Relaxed structures: Ba2TlSbO6

The Sb and Tl atoms of Ba2TlSbO6 were arranged in different patterns on the sites that they share. All patterns used one cell of 20 atoms with 4 of these sites, and the atoms and the lattice relaxed.

Ba2TlSbO6 (Fm-3m), relaxed in r2SCAN (VASP):
{"group": "Fm-3m", "cell": {"a": 8.424}, "sites": [["Ba", "8c", 0.25, 0.25, 0.25], ["O", "24e", 0, 0, 0.2642], ["Sb", "4b", 0, 0, 0.5], ["Tl", "4a", 0, 0, 0]]}

Ba2TlSbO6 (Fm-3m), relaxed in PBEsol (GPAW):
{"group": "Fm-3m", "cell": {"a": 8.395}, "sites": [["Ba", "8c", 0.25, 0.25, 0.25], ["O", "24e", 0, 0, 0.2635], ["Sb", "4b", 0, 0, 0.5], ["Tl", "4a", 0, 0, 0]]}

Ba2TlSbO6 (P4/mmm), P4/mmm order with 67% unlike pairs, relaxed in r2SCAN (VASP):
{"group": "P4/mmm", "cell": {"a": 6.023, "c": 4.151}, "sites": [["Ba", "2f", 0, 0.5, 0], ["O", "1a", 0, 0, 0], ["O", "1c", 0.5, 0.5, 0], ["O", "4k", 0.2306, 0.2306, 0.5], ["Sb", "1b", 0, 0, 0.5], ["Tl", "1d", 0.5, 0.5, 0.5]]}

Ba2TlSbO6 (P4/mmm), P4/mmm order with 67% unlike pairs, relaxed in PBEsol (GPAW):
{"group": "P4/mmm", "cell": {"a": 5.992, "c": 4.146}, "sites": [["Ba", "2f", 0, 0.5, 0], ["O", "1a", 0, 0, 0], ["O", "1c", 0.5, 0.5, 0], ["O", "4k", 0.2316, 0.2316, 0.5], ["Sb", "1b", 0, 0, 0.5], ["Tl", "1d", 0.5, 0.5, 0.5]]}

Ba2TlSbO6 (P4/mmm), P4/mmm order with 33% unlike pairs, relaxed in r2SCAN (VASP):
{"group": "P4/mmm", "cell": {"a": 4.198, "c": 8.636}, "sites": [["Ba", "2h", 0.5, 0.5, 0.2594], ["O", "2e", 0, 0.5, 0.5], ["O", "2f", 0, 0.5, 0], ["O", "2g", 0, 0, 0.222], ["Sb", "1a", 0, 0, 0], ["Tl", "1b", 0, 0, 0.5]]}

Ba2TlSbO6 (P4/mmm), P4/mmm order with 33% unlike pairs, relaxed in PBEsol (GPAW):
{"group": "P4/mmm", "cell": {"a": 4.188, "c": 8.582}, "sites": [["Ba", "2h", 0.5, 0.5, 0.2412], ["O", "2e", 0, 0.5, 0.5], ["O", "2f", 0, 0.5, 0], ["O", "2g", 0, 0, 0.2762], ["Sb", "1b", 0, 0, 0.5], ["Tl", "1a", 0, 0, 0]]}
